Relaxed structures: Mg3Y3CuZnGa

One point defect at a time was put into Mg3Y3CuZnGa: Mg vacancy; Ga-on-Y antisite; C interstitial. The perfect cell has 27 atoms. Its lattice was held, and the atoms relaxed.

Mg3Y3CuZnGa (P3), relaxed in r2SCAN:
{"group": "P3", "cell": {"a": 7.277, "c": 4.349}, "sites": [["Cu", "1a", 0, 0, 0.9998], ["Ga", "1b", "1/3", "2/3", 0.4998], ["Mg", "3d", 0.2405, 0.2398, 0.5], ["Y", "3d", 0.0045, 0.4148, 0], ["Zn", "1c", "2/3", "1/3", 0.5003]]}

Mg3Y3CuZnGa (P3), relaxed in PBEsol:
{"group": "P3", "cell": {"a": 7.209, "c": 4.304}, "sites": [["Cu", "1a", 0, 0, 0.9997], ["Ga", "1b", "1/3", "2/3", 0.4998], ["Mg", "3d", 0.2416, 0.2404, 0.5], ["Y", "3d", 0.0043, 0.4145, 0], ["Zn", "1c", "2/3", "1/3", 0.5005]]}

Mg3Y3CuZnGa (P3), relaxed in r2SCAN+D3(BJ):
{"group": "P3", "cell": {"a": 7.222, "c": 4.328}, "sites": [["Cu", "1a", 0, 0, 0.9999], ["Ga", "1b", "1/3", "2/3", 0.4999], ["Mg", "3d", 0.2404, 0.2399, 0.5], ["Y", "3d", 0.0047, 0.4153, 0.9999], ["Zn", "1c", "2/3", "1/3", 0.5005]]}

A neutral Mg vacancy in Mg3Y3CuZnGa (P3), 27-atom cell, relaxed in r2SCAN:
26
Lattice="3.6384 6.3019 4.3487 7.2768 0 -4.3487 -3.6384 6.3019 -4.3487" pbc="T T T"
Mg 4.512 7.804 -6.561
Mg 4.512 4.78 -6.525
Mg 1.889 6.274 -6.535
Y 6.65 6.334 -4.364
Cu 3.612 6.375 -4.396
Y 2.091 8.909 -4.386
Y 5.736 2.582 -4.311
Y 2.197 3.697 -4.298
Y -0.623 6.311 -4.321
Y 5.786 9.977 -4.338
Cu 7.269 12.587 -4.345
Ga 3.625 2.006 -2.178
Zn 0.009 4.198 -2.153
Zn 7.353 4.179 -2.208
Mg 1.94 6.318 -2.18
Mg 4.495 7.766 -2.173
Ga -0.024 8.429 -2.185
Ga 7.256 8.399 -2.164
Zn 3.632 10.507 -2.171
Y 2.223 3.727 -0.064
Y 6.607 6.307 -0.02
Cu 3.605 6.371 0.05
Y 2.108 8.9 0.001
Mg 4.497 4.8 2.191
Mg 1.883 6.319 2.193
Mg 4.509 7.815 2.211

A neutral Mg vacancy in Mg3Y3CuZnGa (P3), 27-atom cell, relaxed in PBEsol:
26
Lattice="3.6046 6.2434 4.3043 7.2092 0 -4.3043 -3.6046 6.2434 -4.3043" pbc="T T T"
Mg 4.476 4.735 -6.467
Mg 1.865 6.216 -6.472
Mg 4.47 7.741 -6.494
Cu 3.581 6.31 -4.351
Y 5.68 2.567 -4.27
Y 2.177 3.666 -4.259
Y -0.615 6.254 -4.28
Y 6.583 6.271 -4.316
Y 2.073 8.828 -4.337
Y 5.731 9.883 -4.296
Cu 7.201 12.475 -4.302
Ga 3.597 2.007 -2.157
Zn 7.259 4.144 -2.184
Mg 1.923 6.243 -2.156
Mg 4.458 7.694 -2.15
Ga -0.017 8.345 -2.161
Zn 0.007 4.16 -2.132
Ga 7.192 8.324 -2.142
Zn 3.601 10.406 -2.149
Y 2.202 3.691 -0.055
Y 6.542 6.245 -0.021
Cu 3.577 6.302 0.049
Y 2.093 8.81 0
Mg 4.465 4.751 2.177
Mg 1.86 6.255 2.173
Mg 4.466 7.752 2.188

A neutral Mg vacancy in Mg3Y3CuZnGa (P3), 27-atom cell, relaxed in r2SCAN+D3(BJ):
26
Lattice="3.611 6.2544 4.3281 7.2219 0 -4.3281 -3.611 6.2544 -4.3281" pbc="T T T"
Mg 4.477 4.742 -6.496
Mg 1.875 6.228 -6.505
Mg 4.48 7.744 -6.53
Cu 3.587 6.324 -4.371
Y 2.074 8.844 -4.366
Y 5.687 2.567 -4.29
Y 2.183 3.67 -4.276
Y -0.615 6.265 -4.299
Y 6.597 6.283 -4.34
Y 5.742 9.899 -4.318
Cu 7.214 12.491 -4.325
Ga 3.601 1.993 -2.169
Zn 7.294 4.144 -2.199
Mg 1.927 6.269 -2.167
Mg 4.461 7.71 -2.163
Ga 7.2 8.337 -2.154
Ga -0.022 8.366 -2.175
Zn 3.604 10.43 -2.159
Zn 0.008 4.167 -2.141
Y 2.211 3.698 -0.065
Cu 3.58 6.321 0.045
Y 6.553 6.258 -0.025
Y 2.091 8.835 0.001
Mg 4.463 4.764 2.183
Mg 1.869 6.271 2.181
Mg 4.475 7.756 2.201

A neutral Ga-on-Y antisite in Mg3Y3CuZnGa (P3), 27-atom cell, relaxed in r2SCAN:
27
Lattice="3.6384 6.3019 4.3487 7.2768 0 -4.3487 -3.6384 6.3019 -4.3487" pbc="T T T"
Mg 4.536 4.811 -6.501
Mg 1.865 6.289 -6.499
Mg 4.543 7.793 -6.532
Cu -3.465 6.297 -4.373
Ga -0.792 6.331 -4.398
Y 2.085 8.864 -4.355
Y 5.749 2.586 -4.336
Y 2.119 3.708 -4.341
Cu 3.689 6.309 -4.346
Y 6.678 6.335 -4.282
Y 5.775 9.989 -4.343
Ga 3.636 2.067 -2.201
Zn 7.295 4.181 -2.186
Mg 4.485 4.788 -2.157
Mg 1.831 6.298 -2.242
Mg 4.479 7.825 -2.153
Ga 7.298 8.427 -2.17
Zn 3.639 10.533 -2.213
Zn 0 4.204 -2.091
Ga 0.007 8.414 -2.129
Y 6.612 6.321 -0.056
Y 2.157 3.655 -0.011
Cu 3.623 6.312 0.011
Y 2.116 8.928 0.004
Mg 4.535 4.788 2.136
Mg 1.929 6.296 2.204
Mg 4.537 7.803 2.157

A neutral Ga-on-Y antisite in Mg3Y3CuZnGa (P3), 27-atom cell, relaxed in PBEsol:
27
Lattice="3.6046 6.2434 4.3043 7.2092 0 -4.3043 -3.6046 6.2434 -4.3043" pbc="T T T"
Mg 4.496 7.731 -6.466
Mg 4.497 4.76 -6.44
Mg 1.847 6.229 -6.435
Y 5.698 2.562 -4.293
Y 2.099 3.674 -4.297
Cu -3.451 6.239 -4.324
Cu 3.653 6.25 -4.301
Ga -0.748 6.255 -4.337
Y 2.071 8.786 -4.31
Y 5.719 9.896 -4.302
Y 6.61 6.273 -4.245
Ga 3.602 2.052 -2.18
Zn 7.223 4.146 -2.163
Mg 1.815 6.237 -2.216
Zn 3.606 10.434 -2.191
Zn -0.002 4.166 -2.077
Mg 4.453 4.74 -2.135
Mg 4.442 7.759 -2.134
Ga 0.005 8.333 -2.108
Ga 7.227 8.346 -2.148
Y 6.548 6.263 -0.05
Y 2.135 3.63 -0.01
Cu 3.586 6.254 0.008
Y 2.1 8.841 0.002
Mg 4.498 4.743 2.119
Mg 4.49 7.74 2.138
Mg 1.899 6.234 2.181

A neutral Ga-on-Y antisite in Mg3Y3CuZnGa (P3), 27-atom cell, relaxed in r2SCAN+D3(BJ):
27
Lattice="3.611 6.2544 4.3281 7.2219 0 -4.3281 -3.611 6.2544 -4.3281" pbc="T T T"
Mg 4.498 4.774 -6.471
Mg 1.854 6.242 -6.469
Mg 4.509 7.734 -6.505
Cu -3.437 6.247 -4.352
Ga -0.766 6.267 -4.373
Y 5.705 2.567 -4.316
Y 2.099 3.68 -4.319
Cu 3.668 6.264 -4.324
Y 6.631 6.285 -4.266
Y 2.069 8.801 -4.334
Y 5.725 9.911 -4.323
Ga 3.608 2.048 -2.188
Zn 7.238 4.149 -2.179
Mg 1.82 6.253 -2.231
Ga 7.24 8.365 -2.16
Zn 3.61 10.46 -2.196
Zn -0.001 4.177 -2.088
Mg 4.45 4.749 -2.146
Mg 4.444 7.768 -2.141
Ga 0.006 8.349 -2.122
Y 6.561 6.273 -0.053
Y 2.138 3.628 -0.011
Cu 3.593 6.265 0.01
Y 2.101 8.867 0.005
Mg 4.498 4.751 2.125
Mg 4.501 7.744 2.148
Mg 1.912 6.249 2.195

A neutral C interstitial in Mg3Y3CuZnGa (P3), 27-atom cell, relaxed in r2SCAN:
28
Lattice="3.6384 6.3019 4.3487 7.2768 0 -4.3487 -3.6384 6.3019 -4.3487" pbc="T T T"
Cu 3.652 6.306 -8.671
Mg 4.564 4.754 -6.576
Mg 1.909 6.347 -6.508
Mg 4.496 7.847 -6.522
Y 5.715 2.672 -4.37
Y 2.365 3.717 -4.382
C 4.636 4.75 -4.372
Y 6.585 6.183 -4.386
Cu 3.604 6.421 -4.354
Y -0.601 6.337 -4.321
Y 2.092 8.944 -4.304
Y 5.81 9.975 -4.3
Zn 0.097 4.163 -2.279
Mg 4.555 4.769 -2.172
Mg 1.904 6.313 -2.178
Mg 4.523 7.826 -2.152
Ga 7.278 8.304 -2.227
Ga -0.022 8.412 -2.155
Ga 3.637 2.067 -2.141
Zn 7.334 4.199 -2.097
Zn 3.665 10.526 -2.147
Y 2.212 3.676 -0.013
Cu 3.669 6.271 -0.02
Y 6.659 6.32 0.019
Y 2.14 8.84 -0.025
Mg 4.521 4.803 2.225
Mg 1.919 6.281 2.165
Mg 4.527 7.805 2.162

A neutral C interstitial in Mg3Y3CuZnGa (P3), 27-atom cell, relaxed in PBEsol:
28
Lattice="3.6046 6.2434 4.3043 7.2092 0 -4.3043 -3.6046 6.2434 -4.3043" pbc="T T T"
Cu 3.619 6.246 -8.587
Mg 4.527 4.703 -6.53
Mg 4.456 7.776 -6.454
Mg 1.888 6.281 -6.442
Y 5.669 2.644 -4.326
Y 2.342 3.688 -4.337
C 4.594 4.696 -4.327
Y 6.524 6.123 -4.341
Y -0.595 6.281 -4.278
Cu 3.571 6.365 -4.308
Y 2.076 8.861 -4.256
Y 5.748 9.883 -4.257
Zn 0.09 4.126 -2.259
Mg 1.882 6.249 -2.157
Ga 7.215 8.235 -2.204
Ga 3.609 2.056 -2.121
Zn 7.258 4.16 -2.078
Mg 4.518 4.722 -2.128
Mg 4.482 7.759 -2.129
Ga -0.019 8.333 -2.132
Zn 3.63 10.429 -2.122
Y 2.184 3.643 -0.011
Cu 3.632 6.212 -0.014
Y 6.597 6.262 0.019
Y 2.12 8.756 -0.028
Mg 1.895 6.219 2.145
Mg 4.486 7.739 2.136
Mg 4.486 4.753 2.202

A neutral C interstitial in Mg3Y3CuZnGa (P3), 27-atom cell, relaxed in r2SCAN+D3(BJ):
28
Lattice="3.611 6.2544 4.3281 7.2219 0 -4.3281 -3.611 6.2544 -4.3281" pbc="T T T"
Cu 3.621 6.259 -8.628
Mg 4.53 4.717 -6.548
Mg 1.896 6.301 -6.471
Mg 4.465 7.787 -6.491
Y 2.337 3.684 -4.362
C 4.605 4.718 -4.353
Y 6.55 6.144 -4.367
Y 5.677 2.64 -4.349
Y -0.598 6.293 -4.3
Cu 3.574 6.382 -4.333
Y 2.071 8.884 -4.281
Y 5.762 9.898 -4.276
Zn 0.095 4.131 -2.274
Mg 4.521 4.733 -2.162
Mg 1.89 6.266 -2.172
Ga 7.226 8.24 -2.214
Ga 3.612 2.052 -2.134
Zn 7.278 4.167 -2.088
Mg 4.492 7.763 -2.143
Ga -0.023 8.35 -2.145
Zn 3.636 10.447 -2.128
Y 2.192 3.647 -0.016
Cu 3.642 6.22 -0.022
Y 6.611 6.271 0.02
Y 2.124 8.772 -0.026
Mg 4.485 4.767 2.219
Mg 1.905 6.232 2.153
Mg 4.493 7.743 2.15
